Relaxed structures: Cu2CdSiS4

In Cu2CdSiS4, one Cd atom in 4 was replaced by Ti, Co or W. All runs used one cell of 32 atoms, in which the atoms and the lattice relaxed.

Ti substituting for Cd in Cu2CdSiS4 (Pmn21), 1 in 4, spin-polarized, relaxed in HSE06:
32
Lattice="0 6.4949 6.247 0 -6.4988 6.2511 7.6489 -0.0019 6.249" pbc="T T T"
Cu 1.918 1.157 3.125
Cd 0 -2.246 3.151
S 2.109 -1.043 3.953
S 0 1.957 4.144
Cu 5.761 -1.146 6.219
Si 0 -4.417 6.304
Cu 1.872 -1.168 6.271
Si 0 2.064 6.286
Cd 3.827 2.257 6.275
S 0 4.129 6.849
S 0 -2.383 6.951
S 1.709 -5.455 7.064
S 1.708 1.046 7.061
S 5.94 1.042 7.062
S 3.836 -1.913 7.276
Si 3.839 -2.074 9.41
Cu 1.917 1.13 9.377
Cu 5.731 1.155 9.374
Si 3.81 4.423 9.408
Ti 0 -2.256 9.479
S 3.835 -4.136 9.983
S 3.813 2.361 9.981
S 2.109 -1.071 10.168
S 5.54 -1.045 10.202
S 5.54 5.426 10.166
S 0 1.93 10.415
Cu 5.777 -1.169 12.52
Cu 1.888 -1.148 12.468
Cd 3.822 2.255 12.524
S 5.941 1.044 13.31
S 3.812 -1.915 13.525
Cu 5.732 1.128 15.626

Ti substituting for Cd in Cu2CdSiS4 (Pmn21), 1 in 4, spin-polarized, relaxed in PBEsol:
32
Lattice="0 6.3619 6.1603 0 -6.377 6.1759 7.5416 -0.0075 6.1681" pbc="T T T"
Cd 0 -2.19 3.109
Cu 1.884 1.138 3.083
S 2.063 -0.982 3.942
S 0 1.922 4.044
Cu 5.686 -1.129 6.119
Si 0 -4.328 6.241
Cu 1.832 -1.16 6.195
Si 0 2.014 6.213
Cd 3.777 2.204 6.173
S 0 4.096 6.75
S 0 -2.288 6.914
S 1.705 -5.39 7.004
S 1.708 0.986 6.997
S 5.836 0.98 6.996
S 3.786 -1.848 7.139
Si 3.789 -2.04 9.279
Cu 1.878 1.083 9.255
Cu 5.658 1.13 9.251
Si 3.753 4.33 9.271
Ti 0 -2.221 9.379
S 3.792 -4.122 9.833
S 3.75 2.247 9.826
S 2.031 -1.051 10.047
S 5.511 5.318 10.039
S 5.478 -0.99 10.111
S 0 1.867 10.254
Cu 1.855 -1.137 12.287
Cd 3.765 2.196 12.341
Cu 5.71 -1.167 12.363
S 5.834 0.979 13.165
S 3.756 -1.855 13.307
Cu 5.663 1.075 15.423

Ti substituting for Cd in Cu2CdSiS4 (Pmn21), 1 in 4, spin-polarized, relaxed in r2SCAN:
32
Lattice="0 6.4239 6.2147 0 -6.4305 6.2215 7.61 -0.0033 6.2181" pbc="T T T"
Cd 0 -2.209 3.129
Cu 1.902 1.145 3.111
S 2.096 -1.011 3.959
S 0 1.93 4.103
Cu 1.859 -1.159 6.24
Cu 5.73 -1.133 6.182
Cd 3.809 2.222 6.231
Si 0 -4.372 6.277
Si 0 2.038 6.256
S 0 4.114 6.8
S 0 -2.329 6.92
S 1.704 1.016 7.046
S 5.905 1.011 7.048
S 1.705 -5.416 7.052
S 3.818 -1.871 7.224
Cu 1.899 1.104 9.329
Cu 5.708 1.142 9.329
Ti 0 -2.226 9.432
Si 3.819 -2.05 9.36
Si 3.791 4.377 9.357
S 3.821 -4.126 9.913
S 3.789 2.301 9.91
S 2.083 -1.054 10.134
S 5.527 5.373 10.131
S 5.514 -1.014 10.177
S 0 1.891 10.351
Cu 1.88 -1.136 12.4
Cd 3.801 2.219 12.449
Cu 5.751 -1.162 12.458
S 5.906 1.013 13.264
S 3.792 -1.874 13.442
Cu 5.711 1.1 15.547

Co substituting for Cd in Cu2CdSiS4 (Pmn21), 1 in 4, spin-polarized, relaxed in HSE06:
32
Lattice="0 6.4941 6.2336 0 -6.502 6.2417 7.5653 -0.0039 6.2377" pbc="T T T"
Cu 1.888 1.151 3.128
Cd 0 -2.214 3.18
S 2.133 -1.027 3.966
S 0 2.064 4.108
Cu 5.71 -1.146 6.179
Si 0 -4.419 6.329
Cu 1.829 -1.167 6.267
Si 0 2.107 6.265
Cd 3.788 2.267 6.254
S 0 4.145 6.883
S 0 -2.392 7.031
S 1.686 1.052 7.032
S 1.702 -5.473 7.061
S 5.863 1.025 7.057
S 3.793 -1.91 7.258
Co 0 -2.308 9.411
Si 3.754 -2.091 9.385
Cu 1.864 1.089 9.357
Cu 5.677 1.147 9.365
Si 3.811 4.407 9.381
S 3.807 -4.149 9.958
S 3.758 2.349 9.954
S 1.962 -1.139 10.107
S 5.603 5.359 10.103
S 5.432 -1.031 10.204
S 0 1.971 10.427
Cu 1.855 -1.15 12.416
Cu 5.736 -1.171 12.504
Cd 3.778 2.263 12.492
S 5.879 1.048 13.27
S 3.772 -1.914 13.495
Cu 5.702 1.085 15.595

Co substituting for Cd in Cu2CdSiS4 (Pmn21), 1 in 4, spin-polarized, relaxed in PBEsol:
32
Lattice="0 6.3531 6.1359 0 -6.3724 6.1559 7.4502 -0.0097 6.1459" pbc="T T T"
Cd 0 -2.158 3.14
Cu 1.835 1.132 3.086
S 2.086 -0.968 3.949
S 0 2.064 3.984
Cu 5.622 -1.132 6.06
Cd 3.73 2.21 6.145
Cu 1.777 -1.163 6.18
Si 0 2.063 6.162
Si 0 -4.317 6.254
S 0 4.111 6.779
S 1.696 -5.401 6.987
S 0 -2.292 6.995
S 1.676 0.994 6.958
S 5.755 0.962 6.977
S 3.737 -1.841 7.111
Si 3.689 -2.054 9.247
Cu 1.833 1.027 9.227
Cu 5.616 1.123 9.232
Si 3.761 4.309 9.237
Co 0 -2.25 9.276
S 3.756 -4.134 9.794
S 3.694 2.229 9.784
S 1.863 -1.129 9.962
S 5.587 5.234 9.952
S 5.364 -0.978 10.095
S 0 1.897 10.243
Cu 1.828 -1.142 12.206
Cu 5.673 -1.172 12.326
Cd 3.721 2.2 12.291
S 5.774 0.984 13.104
S 3.713 -1.85 13.257
Cu 5.617 1.017 15.373

Co substituting for Cd in Cu2CdSiS4 (Pmn21), 1 in 4, spin-polarized, relaxed in r2SCAN:
32
Lattice="0 6.416 6.1922 0 -6.431 6.2077 7.5234 -0.0075 6.2" pbc="T T T"
Cu 1.862 1.14 3.111
Cd 0 -2.171 3.164
S 2.123 -0.993 3.97
S 0 2.047 4.056
Cu 5.677 -1.139 6.125
Cu 1.807 -1.166 6.23
Si 0 2.079 6.225
Cd 3.766 2.228 6.203
Si 0 -4.368 6.298
S 0 4.125 6.832
S 1.696 -5.434 7.04
S 0 -2.338 7.011
S 1.679 1.019 7.01
S 5.827 0.99 7.032
S 3.773 -1.866 7.196
Si 3.729 -2.068 9.325
Cu 1.85 1.055 9.305
Cu 5.661 1.132 9.311
Si 3.794 4.356 9.318
Co 0 -2.28 9.358
S 3.79 -4.139 9.878
S 3.733 2.284 9.87
S 5.6 5.293 10.047
S 1.924 -1.13 10.055
S 5.4 -1.001 10.17
S 0 1.928 10.35
Cu 1.847 -1.146 12.325
Cu 5.717 -1.173 12.43
Cd 3.757 2.221 12.403
S 5.844 1.012 13.21
S 3.75 -1.874 13.396
Cu 5.674 1.047 15.505

W substituting for Cd in Cu2CdSiS4 (Pmn21), 1 in 4, spin-polarized, relaxed in HSE06:
32
Lattice="0 6.5257 6.1849 0 -6.5764 6.2364 7.5462 -0.0253 6.2107" pbc="T T T"
Cu 1.934 1.194 3.064
Cd 0 -2.184 3.16
S 2.135 -1.009 3.954
S 0 1.879 4.097
Cu 5.727 -1.204 6.099
Cd 3.775 2.258 6.229
Si 0 -4.479 6.329
Cu 1.783 -1.231 6.262
Si 0 2.007 6.266
S 0 4.085 6.789
S 1.701 -5.573 7.013
S 1.705 0.998 7.027
S 5.845 0.978 6.987
S 0 -2.474 7.149
S 3.796 -1.956 7.205
Si 3.739 -2.098 9.337
Cu 1.864 1.134 9.335
Cu 5.612 1.169 9.275
Si 3.807 4.453 9.311
W 0 -2.482 9.548
S 3.792 -4.155 9.93
S 3.754 2.396 9.904
S 1.911 -1.107 10.015
S 5.635 5.444 9.99
S 5.411 -1.034 10.164
S 0 2.026 10.373
Cu 1.819 -1.23 12.309
Cd 3.771 2.232 12.439
Cu 5.763 -1.256 12.472
S 5.841 0.973 13.238
S 3.75 -1.981 13.416
Cu 5.682 1.108 15.545

W substituting for Cd in Cu2CdSiS4 (Pmn21), 1 in 4, spin-polarized, relaxed in PBEsol:
32
Lattice="0 6.377 6.1157 0 -6.4251 6.1652 7.4759 -0.024 6.1404" pbc="T T T"
Cu 1.897 1.199 3.028
Cd 0 -2.123 3.153
S 2.096 -0.938 3.94
S 0 1.821 4.029
Cu 5.681 -1.189 6.022
Cd 3.739 2.197 6.142
Si 0 -4.367 6.25
Cu 1.771 -1.205 6.176
Si 0 1.964 6.218
S 0 4.052 6.744
S 5.777 0.927 6.932
S 1.699 -5.474 6.957
S 1.709 0.943 6.982
S 0 -2.334 7.062
S 3.764 -1.876 7.082
Si 3.712 -2.045 9.229
Cu 1.849 1.089 9.229
Cu 5.579 1.175 9.169
Si 3.764 4.356 9.204
W 0 -2.424 9.419
S 3.77 -4.125 9.798
S 3.706 2.276 9.773
S 1.85 -1.073 9.924
S 5.626 5.328 9.899
S 5.38 -0.962 10.08
S 0 1.931 10.214
Cu 1.795 -1.214 12.162
Cu 5.705 -1.229 12.316
Cd 3.736 2.173 12.282
S 5.767 0.919 13.123
S 3.712 -1.9 13.222
Cu 5.627 1.065 15.37

W substituting for Cd in Cu2CdSiS4 (Pmn21), 1 in 4, spin-polarized, relaxed in r2SCAN:
32
Lattice="0 6.4326 6.158 0 -6.4911 6.2183 7.5334 -0.0293 6.1882" pbc="T T T"
Cu 1.913 1.198 3.057
Cd 0 -2.137 3.173
S 2.135 -0.97 3.963
S 0 1.832 4.081
Cu 5.722 -1.198 6.071
Cu 1.788 -1.218 6.227
Cd 3.767 2.21 6.189
Si 0 -4.418 6.301
Si 0 1.979 6.26
S 0 4.063 6.783
S 1.697 -5.512 7.012
S 5.836 0.949 6.982
S 1.705 0.966 7.026
S 0 -2.387 7.094
S 3.793 -1.908 7.163
Cu 5.621 1.169 9.245
Si 3.738 -2.073 9.3
Cu 1.861 1.09 9.304
Si 3.796 4.389 9.27
W 0 -2.465 9.484
S 3.737 2.317 9.844
S 3.796 -4.145 9.874
S 1.889 -1.106 9.995
S 5.644 5.356 9.965
S 5.398 -0.999 10.151
S 0 1.958 10.315
Cu 1.811 -1.227 12.26
Cu 5.745 -1.247 12.415
Cd 3.766 2.18 12.377
S 5.829 0.937 13.215
S 3.74 -1.937 13.351
Cu 5.672 1.061 15.492
